Relaxed structures: Te

In pure Te, every Te atom was replaced by S or Se. Each began in the structure of Te, and the atoms and the lattice relaxed within its symmetry.

Te (P4/mmm), relaxed in PBEsol (GPAW):
{"group": "P4/mmm", "cell": {"a": 3.148, "c": 3.127}, "sites": [["Te", "1b", 0, 0, 0.5]]}

Te (started in P4/mmm), relaxed in r2SCAN+D3(BJ) (VASP):
{"group": "Cmmm", "cell": {"a": 4.48, "b": 4.487, "c": 3.157}, "sites": [["Te", "2d", 0, 0, 0.5]]}

Te (P4/mmm), relaxed in LDA (CP2K):
{"group": "P4/mmm", "cell": {"a": 3.16, "c": 3.143}, "sites": [["Te", "1b", 0, 0, 0.5]]}

S (Pmma), unstable to distortion according to a learned potential, relaxed in PBEsol (GPAW):
{"group": "Pmma", "cell": {"a": 7.693, "b": 2.444, "c": 3.921}, "sites": [["S", "2b", 0, 0.5, 0], ["S", "2f", 0.25, 0.5, 0.3326]]}

S (Pmma), unstable to distortion according to a learned potential, relaxed in PBE+D3(BJ) (VASP):
{"group": "Pmma", "cell": {"a": 7.674, "b": 2.449, "c": 3.915}, "sites": [["S", "2b", 0, 0.5, 0], ["S", "2f", 0.25, 0.5, 0.3387]]}

S (Pmma), unstable to distortion according to a learned potential, relaxed in LDA (CP2K):
{"group": "Pmma", "cell": {"a": 7.39, "b": 2.471, "c": 3.721}, "sites": [["S", "2b", 0, 0.5, 0], ["S", "2f", 0.25, 0.5, 0.381]]}

Se (Pmma), unstable to distortion according to a learned potential, relaxed in PBEsol (GPAW):
{"group": "Pmma", "cell": {"a": 7.866, "b": 2.782, "c": 3.989}, "sites": [["Se", "2b", 0, 0.5, 0], ["Se", "2f", 0.25, 0.5, 0.4499]]}

Se (Pmma), unstable to distortion according to a learned potential, relaxed in PBE+D3(BJ) (VASP):
{"group": "Pmma", "cell": {"a": 7.895, "b": 2.792, "c": 4.006}, "sites": [["Se", "2b", 0, 0.5, 0], ["Se", "2f", 0.25, 0.5, 0.4491]]}

Se (Pmma), unstable to distortion according to a learned potential, relaxed in r2SCAN+D3(BJ) (VASP):
{"group": "Pmma", "cell": {"a": 8.172, "b": 2.733, "c": 4.12}, "sites": [["Se", "2b", 0, 0.5, 0], ["Se", "2f", 0.25, 0.5, 0.3991]]}
